Relaxed structures: HfZr3C4

In HfZr3C4, every Hf atom was replaced by Ti, Nb or Ta. Each began in the structure of HfZr3C4, and the atoms and the lattice relaxed within its symmetry.

Zr3TiC4 (Pm-3m), relaxed in r2SCAN (VASP):
{"group": "Pm-3m", "cell": {"a": 4.634}, "sites": [["C", "1a", 0, 0, 0], ["C", "3c", 0, 0.5, 0.5], ["Ti", "1b", 0.5, 0.5, 0.5], ["Zr", "3d", 0, 0, 0.5]]}

Zr3NbC4 (Pm-3m), relaxed in r2SCAN (VASP):
{"group": "Pm-3m", "cell": {"a": 4.649}, "sites": [["C", "1a", 0, 0, 0], ["C", "3c", 0, 0.5, 0.5], ["Nb", "1b", 0.5, 0.5, 0.5], ["Zr", "3d", 0, 0, 0.5]]}

Zr3TaC4 (Pm-3m), relaxed in r2SCAN (VASP):
{"group": "Pm-3m", "cell": {"a": 4.642}, "sites": [["C", "1a", 0, 0, 0], ["C", "3c", 0, 0.5, 0.5], ["Ta", "1b", 0.5, 0.5, 0.5], ["Zr", "3d", 0, 0, 0.5]]}

Zr3TiC4 (Pm-3m), held on the lattice of HfZr3C4, relaxed in r2SCAN (VASP):
{"group": "Pm-3m", "cell": {"a": 4.693}, "sites": [["C", "1a", 0, 0, 0], ["C", "3c", 0, 0.5, 0.5], ["Ti", "1b", 0.5, 0.5, 0.5], ["Zr", "3d", 0, 0, 0.5]]}

Zr3TiC4 (Pm-3m), held on the lattice of HfZr3C4, relaxed in PBEsol (VASP):
{"group": "Pm-3m", "cell": {"a": 4.654}, "sites": [["C", "1a", 0, 0, 0], ["C", "3c", 0, 0.5, 0.5], ["Ti", "1b", 0.5, 0.5, 0.5], ["Zr", "3d", 0, 0, 0.5]]}
